Relaxed structures: Cs2GeCl5Br

A uniaxial stress strained Cs2GeCl5Br along [001]. Positive strain is tensile. The atoms and the rest of the lattice relaxed, so that the only stress is the imposed one.

Cs2GeCl5Br (I4mm), relaxed in PBEsol (GPAW):
{"group": "I4mm", "cell": {"a": 7.308, "c": 10.102}, "sites": [["Br", "2a", 0, 0, 0.505], ["Cl", "2a", 0, 0, 0.9791], ["Cl", "8c", 0.2242, 0.2242, 0.7506], ["Cs", "4b", 0, 0.5, 0.0001], ["Ge", "2a", 0, 0, 0.7511]]}

Cs2GeCl5Br (I4mm), -1.5% uniaxial strain along [001], relaxed in HSE06 (VASP):
{"group": "I4mm", "cell": {"a": 7.555, "c": 10.32}, "sites": [["Br", "2a", 0, 0, 0.5109], ["Cl", "2a", 0, 0, 0.9735], ["Cl", "8c", 0.2161, 0.2161, 0.7506], ["Cs", "4b", 0, 0.5, 0.4999], ["Ge", "2a", 0, 0, 0.7515]]}

Cs2GeCl5Br (I4mm), -1.5% uniaxial strain along [001], relaxed in PBEsol (GPAW):
{"group": "I4mm", "cell": {"a": 7.344, "c": 9.95}, "sites": [["Br", "2a", 0, 0, 0.5017], ["Cl", "2a", 0, 0, 0.9822], ["Cl", "8c", 0.2233, 0.2233, 0.7506], ["Cs", "4b", 0, 0.5, 0.0002], ["Ge", "2a", 0, 0, 0.7511]]}

Cs2GeCl5Br (I4mm), -1.5% uniaxial strain along [001], relaxed in r2SCAN (VASP):
{"group": "I4mm", "cell": {"a": 7.458, "c": 10.112}, "sites": [["Br", "2a", 0, 0, 0.5049], ["Cl", "2a", 0, 0, 0.9789], ["Cl", "8c", 0.2201, 0.2201, 0.7506], ["Cs", "4b", 0, 0.5, 0.0002], ["Ge", "2a", 0, 0, 0.7513]]}

Cs2GeCl5Br (I4mm), +1.5% uniaxial strain along [001], relaxed in HSE06 (VASP):
{"group": "I4mm", "cell": {"a": 7.49, "c": 10.634}, "sites": [["Br", "2a", 0, 0, 0.517], ["Cl", "2a", 0, 0, 0.9678], ["Cl", "8c", 0.2176, 0.2176, 0.7506], ["Cs", "4b", 0, 0.5, 0.4996], ["Ge", "2a", 0, 0, 0.7516]]}

Cs2GeCl5Br (I4mm), +1.5% uniaxial strain along [001], relaxed in PBEsol (GPAW):
{"group": "I4mm", "cell": {"a": 7.277, "c": 10.253}, "sites": [["Br", "2a", 0, 0, 0.5082], ["Cl", "2a", 0, 0, 0.9762], ["Cl", "8c", 0.225, 0.225, 0.7506], ["Cs", "4b", 0, 0.5, 0], ["Ge", "2a", 0, 0, 0.7512]]}

Cs2GeCl5Br (I4mm), +1.5% uniaxial strain along [001], relaxed in r2SCAN (VASP):
{"group": "I4mm", "cell": {"a": 7.389, "c": 10.42}, "sites": [["Br", "2a", 0, 0, 0.5112], ["Cl", "2a", 0, 0, 0.973], ["Cl", "8c", 0.2218, 0.2218, 0.7506], ["Cs", "4b", 0, 0.5, 0], ["Ge", "2a", 0, 0, 0.7514]]}

Cs2GeCl5Br (I4mm), +3% uniaxial strain along [001], relaxed in HSE06 (VASP):
{"group": "I4mm", "cell": {"a": 7.46, "c": 10.791}, "sites": [["Br", "2a", 0, 0, 0.52], ["Cl", "2a", 0, 0, 0.9652], ["Cl", "8c", 0.2183, 0.2183, 0.7506], ["Cs", "4b", 0, 0.5, 0.4994], ["Ge", "2a", 0, 0, 0.7516]]}

Cs2GeCl5Br (I4mm), +3% uniaxial strain along [001], relaxed in PBEsol (GPAW):
{"group": "I4mm", "cell": {"a": 7.247, "c": 10.405}, "sites": [["Br", "2a", 0, 0, 0.5113], ["Cl", "2a", 0, 0, 0.9733], ["Cl", "8c", 0.2258, 0.2258, 0.7506], ["Cs", "4b", 0, 0.5, 0.4998], ["Ge", "2a", 0, 0, 0.7513]]}

Cs2GeCl5Br (I4mm), +3% uniaxial strain along [001], relaxed in r2SCAN (VASP):
{"group": "I4mm", "cell": {"a": 7.357, "c": 10.574}, "sites": [["Br", "2a", 0, 0, 0.5142], ["Cl", "2a", 0, 0, 0.9702], ["Cl", "8c", 0.2226, 0.2226, 0.7506], ["Cs", "4b", 0, 0.5, 0.4998], ["Ge", "2a", 0, 0, 0.7516]]}

Cs2GeCl5Br (I4mm), +3% uniaxial strain along [001], other dimensions held, relaxed in HSE06 (VASP):
{"group": "I4mm", "cell": {"a": 7.522, "c": 10.791}, "sites": [["Br", "2a", 0, 0, 0.5201], ["Cl", "2a", 0, 0, 0.9651], ["Cl", "8c", 0.2167, 0.2167, 0.7506], ["Cs", "4b", 0, 0.5, 0.4993], ["Ge", "2a", 0, 0, 0.7517]]}

Cs2GeCl5Br (I4mm), +3% uniaxial strain along [001], other dimensions held, relaxed in PBEsol (GPAW):
{"group": "I4mm", "cell": {"a": 7.308, "c": 10.405}, "sites": [["Br", "2a", 0, 0, 0.5114], ["Cl", "2a", 0, 0, 0.9732], ["Cl", "8c", 0.224, 0.224, 0.7506], ["Cs", "4b", 0, 0.5, 0.4998], ["Ge", "2a", 0, 0, 0.7513]]}

Cs2GeCl5Br (I4mm), +3% uniaxial strain along [001], other dimensions held, relaxed in r2SCAN (VASP):
{"group": "I4mm", "cell": {"a": 7.421, "c": 10.574}, "sites": [["Br", "2a", 0, 0, 0.5143], ["Cl", "2a", 0, 0, 0.9702], ["Cl", "8c", 0.2208, 0.2208, 0.7506], ["Cs", "4b", 0, 0.5, 0.4996], ["Ge", "2a", 0, 0, 0.7517]]}
